Relaxed structures: KNbO3

Biaxial strain was applied to KNbO3 in the (100) plane. Positive strain is tensile. The atoms and the rest of the lattice relaxed, so that the only stress is the imposed one.

KNbO3 (Amm2), -0.75% biaxial strain in the (100) plane, relaxed in PBEsol (Quantum ESPRESSO):
{"group": "Amm2", "cell": {"a": 3.977, "b": 5.636, "c": 5.654}, "sites": [["K", "2b", 0.5, 0, 0.5148], ["Nb", "2a", 0, 0, 0.0038], ["O", "2b", 0.5, 0, 0.0304], ["O", "4d", 0, 0.2496, 0.7795]]}

KNbO3 (Amm2), -1.5% biaxial strain in the (100) plane, relaxed in PBEsol (Quantum ESPRESSO):
{"group": "Amm2", "cell": {"a": 3.991, "b": 5.594, "c": 5.611}, "sites": [["K", "2b", 0.5, 0, 0.5164], ["Nb", "2a", 0, 0, 0.0077], ["O", "2b", 0.5, 0, 0.0279], ["O", "4d", 0, 0.2493, 0.278]]}

KNbO3 (Amm2), -2.25% biaxial strain in the (100) plane, relaxed in PBEsol (Quantum ESPRESSO):
{"group": "Amm2", "cell": {"a": 4.004, "b": 5.551, "c": 5.568}, "sites": [["K", "2b", 0.5, 0, 0.5179], ["Nb", "2a", 0, 0, 0.0113], ["O", "2b", 0.5, 0, 0.0251], ["O", "4d", 0, 0.2482, 0.2768]]}

KNbO3 (Amm2), -2.25% biaxial strain in the (100) plane, other dimensions held, relaxed in PBEsol (Quantum ESPRESSO):
{"group": "Amm2", "cell": {"a": 3.962, "b": 5.551, "c": 5.568}, "sites": [["K", "2b", 0.5, 0, 0.5175], ["Nb", "2a", 0, 0, 0.0099], ["O", "2b", 0.5, 0, 0.0268], ["O", "4d", 0, 0.2482, 0.2769]]}
